Relaxed structures: Li2PtH6

In Li2PtH6, every H atom was replaced by F, Cl or Br. Each began in the structure of Li2PtH6, and the atoms and the lattice relaxed within its symmetry.

Li2PtH6 (Fm-3m), relaxed in OFR2 (VASP):
{"group": "Fm-3m", "cell": {"a": 6.611}, "sites": [["H", "24e", 0, 0, 0.2474], ["Li", "8c", 0.25, 0.25, 0.25], ["Pt", "4a", 0, 0, 0]]}

Li2PtF6 (Fm-3m), unstable to distortion according to a learned potential, relaxed in PBEsol (VASP):
{"group": "Fm-3m", "cell": {"a": 7.717}, "sites": [["F", "24e", 0, 0, 0.2509], ["Li", "8c", 0.25, 0.25, 0.25], ["Pt", "4a", 0, 0, 0]]}

Li2PtF6 (Fm-3m), unstable to distortion according to a learned potential, relaxed in r2SCAN (VASP):
{"group": "Fm-3m", "cell": {"a": 7.702}, "sites": [["F", "24e", 0, 0, 0.2517], ["Li", "8c", 0.25, 0.25, 0.25], ["Pt", "4a", 0, 0, 0]]}

Li2PtF6 (Fm-3m), unstable to distortion according to a learned potential, relaxed in LDA (GPAW):
{"group": "Fm-3m", "cell": {"a": 7.484}, "sites": [["F", "24e", 0, 0, 0.2537], ["Li", "8c", 0.25, 0.25, 0.25], ["Pt", "4a", 0, 0, 0]]}

Li2PtF6 (Fm-3m), unstable to distortion according to a learned potential, relaxed in OFR2 (VASP):
{"group": "Fm-3m", "cell": {"a": 7.667}, "sites": [["F", "24e", 0, 0, 0.253], ["Li", "8c", 0.25, 0.25, 0.25], ["Pt", "4a", 0, 0, 0]]}

Li2PtCl6 (Fm-3m), unstable to distortion according to a learned potential, relaxed in HSE06 (VASP):
{"group": "Fm-3m", "cell": {"a": 9.541}, "sites": [["Cl", "24e", 0, 0, 0.2413], ["Li", "8c", 0.25, 0.25, 0.25], ["Pt", "4a", 0, 0, 0]]}

Li2PtCl6 (Fm-3m), unstable to distortion according to a learned potential, relaxed in PBEsol (VASP):
{"group": "Fm-3m", "cell": {"a": 9.384}, "sites": [["Cl", "24e", 0, 0, 0.2452], ["Li", "8c", 0.25, 0.25, 0.25], ["Pt", "4a", 0, 0, 0]]}

Li2PtCl6 (Fm-3m), unstable to distortion according to a learned potential, relaxed in LDA (GPAW):
{"group": "Fm-3m", "cell": {"a": 9.209}, "sites": [["Cl", "24e", 0, 0, 0.2479], ["Li", "8c", 0.25, 0.25, 0.25], ["Pt", "4a", 0, 0, 0]]}

Li2PtCl6 (Fm-3m), unstable to distortion according to a learned potential, relaxed in OFR2 (VASP):
{"group": "Fm-3m", "cell": {"a": 9.384}, "sites": [["Cl", "24e", 0, 0, 0.2459], ["Li", "8c", 0.25, 0.25, 0.25], ["Pt", "4a", 0, 0, 0]]}

Li2PtBr6 (Fm-3m), unstable to distortion according to a learned potential, relaxed in PBEsol (VASP):
{"group": "Fm-3m", "cell": {"a": 9.978}, "sites": [["Br", "24e", 0, 0, 0.2458], ["Li", "8c", 0.25, 0.25, 0.25], ["Pt", "4a", 0, 0, 0]]}

Li2PtBr6 (Fm-3m), unstable to distortion according to a learned potential, relaxed in r2SCAN (VASP):
{"group": "Fm-3m", "cell": {"a": 10.131}, "sites": [["Br", "24e", 0, 0, 0.2438], ["Li", "8c", 0.25, 0.25, 0.25], ["Pt", "4a", 0, 0, 0]]}

Li2PtBr6 (Fm-3m), unstable to distortion according to a learned potential, relaxed in LDA (GPAW):
{"group": "Fm-3m", "cell": {"a": 9.82}, "sites": [["Br", "24e", 0, 0, 0.2481], ["Li", "8c", 0.25, 0.25, 0.25], ["Pt", "4a", 0, 0, 0]]}
